Relaxed structures: CdSiAs2

Biaxial strain was applied to CdSiAs2 in the (0001) plane. Positive strain is tensile. Indices refer to the conventional cell of the ordered crystal (R3m). The atoms and the rest of the lattice relaxed, so that the only stress is the imposed one.

CdSiAs2 (R3m), -2.4% biaxial strain in the (0001) plane, relaxed in PBEsol (GPAW):
{"group": "R3m", "cell": {"a": 3.998, "c": 20.579}, "sites": [["As", "3a", 0, 0, 0.1168], ["As", "3a", 0, 0, 0.6275], ["Cd", "3a", 0, 0, 0.4996], ["Si", "3a", 0, 0, 0.0061]]}

CdSiAs2 (R3m), -1.2% biaxial strain in the (0001) plane, relaxed in PBEsol (GPAW):
{"group": "R3m", "cell": {"a": 4.048, "c": 20.394}, "sites": [["As", "3a", 0, 0, 0.1179], ["As", "3a", 0, 0, 0.6278], ["Cd", "3a", 0, 0, 0.4983], ["Si", "3a", 0, 0, 0.006]]}

CdSiAs2 (R3m), +1.2% biaxial strain in the (0001) plane, relaxed in PBEsol (GPAW):
{"group": "R3m", "cell": {"a": 4.146, "c": 20.045}, "sites": [["As", "3a", 0, 0, 0.3716], ["As", "3a", 0, 0, 0.8799], ["Cd", "3a", 0, 0, 0.5041], ["Si", "3a", 0, 0, 0.9943]]}

CdSiAs2 (R3m), +2.4% biaxial strain in the (0001) plane, relaxed in PBEsol (GPAW):
{"group": "R3m", "cell": {"a": 4.195, "c": 19.884}, "sites": [["As", "3a", 0, 0, 0.1211], ["As", "3a", 0, 0, 0.6286], ["Cd", "3a", 0, 0, 0.4947], ["Si", "3a", 0, 0, 0.0056]]}

CdSiAs2 (R3m), +2.4% biaxial strain in the (0001) plane, other dimensions held, relaxed in PBEsol (GPAW):
{"group": "R3m", "cell": {"a": 4.195, "c": 20.211}, "sites": [["As", "3a", 0, 0, 0.1202], ["As", "3a", 0, 0, 0.6285], ["Cd", "3a", 0, 0, 0.4952], ["Si", "3a", 0, 0, 0.006]]}
